Relaxed structures: RuNiSi2

In RuNiSi2, every Ru atom was replaced by Co or Mo. Each began in the structure of RuNiSi2, and the atoms and the lattice relaxed within its symmetry.

CoNiSi2 (P21), held on the lattice of RuNiSi2, relaxed in PBEsol (VASP):
{"group": "P2_1", "cell": {"a": 4.559, "b": 4.602, "c": 4.56, "beta": 90.03}, "sites": [["Co", "2a", 0.3887, 0.644, 0.3534], ["Ni", "2a", 0.1036, 0.8576, 0.8586], ["Si", "2a", 0.0977, 0.3425, 0.6523], ["Si", "2a", 0.4101, 0.1559, 0.1595]]}
